Crystal record: Ni2InCuSn4 (P-3m1)

This crystal was derived from Ni2AuCuSn4 (P-3m1; itself made from NiAuSn2 by substitution) by replacing Au by Pd, then replacing Pd by In.

r2SCAN: meta-GGA DFT (our DFT code), gave the structure
HSE06: hybrid DFT (our DFT code), relaxed for itself
PBEsol: plane-wave DFT (our DFT code), relaxed for itself

Computing times, on virtual CPUs of a shared AMD EPYC server
Method | k-points | One run
r2SCAN (our DFT code) | 10×10×4 | 68 s on 1 CPU
PBEsol (our DFT code) | 10×10×4 | 42 s on 1 CPU
v2-sregTM (VASP) | 10×10×4 | not given
LAK (VASP) | 10×10×4 | not given
HSE06 (our DFT code) | 8×8×3 | 37 s on 6 CPUs
One run is the wall time to compute the 8-atom cell from scratch, at fixed geometry with those k-points, plus any analysis of its bands, orbitals and charges, which differs between methods.

The properties listed below are for a state with no moment on Ni. HSE06 tends to make a metal's bands too wide and its moments too large, so a GGA is often nearer to measurement. The density of states is a broadened average over interpolated bands, and can be 20% or more from the value at the Fermi level itself.

Property | Method and value
Formation energy (eV/atom) | r2SCAN gives −0.090, HSE06 gives −0.135, PBEsol gives −0.161
Volume per atom (Å³) | r2SCAN gives 19.75, HSE06 gives 19.74, PBEsol gives 19.42
Bulk modulus (GPa) | r2SCAN gives 87, HSE06 gives 84, PBEsol gives 89
Density of states at E_F (states/eV per atom) | r2SCAN gives 0.41, HSE06 gives 0.35, PBEsol gives 0.42

It has no band gap in r2SCAN, and the states at the Fermi level are mainly Sn p and Ni d. It has none in HSE06 either.

At 0 K, PBEsol finds no imaginary vibration at the zone centre.

The crystal is trigonal (P-3m1). Its primitive cell in JSON:
{"lattice_angstrom": [[4.2044, 0.0, 0.0], [-2.1022, 3.6411, 0.0], [0.0, 0.0, 10.3228]], "species": ["Ni", "Ni", "Cu", "Sn", "Sn", "Sn", "Sn", "In"], "fractional": [[0.0, 0.0, 0.7588], [0.0, 0.0, 0.2412], [0.0, 0.0, 0.0], [0.3333, 0.6667, 0.8734], [0.6667, 0.3333, 0.1266], [0.3333, 0.6667, 0.3257], [0.6667, 0.3333, 0.6743], [0.0, 0.0, 0.5]]}